Relaxed structures: WO3

One point defect at a time was put into WO3: O vacancy (next to 2 W); O interstitial; Cu interstitial. The perfect cell has 32 atoms. Its lattice was held, and the atoms relaxed.

A neutral Cu interstitial in WO3 (P4/nmm), 32-atom cell, relaxed in PBEsol (Quantum ESPRESSO):
{"group": "I-4m2", "cell": {"a": 10.664, "c": 7.847}, "sites": [["Cu", "2c", 0, 0.5, 0.25], ["O", "8g", 0.1249, 0.1249, 0], ["O", "8g", 0.125, 0.125, 0.5], ["O", "8i", 0, 0.2505, 0.7421], ["O", "8i", 0, 0.2556, 0.2435], ["O", "16j", 0.1237, 0.3755, 0.0017], ["W", "8i", 0, 0.2488, 0.9676], ["W", "8i", 0, 0.2496, 0.4709]]}
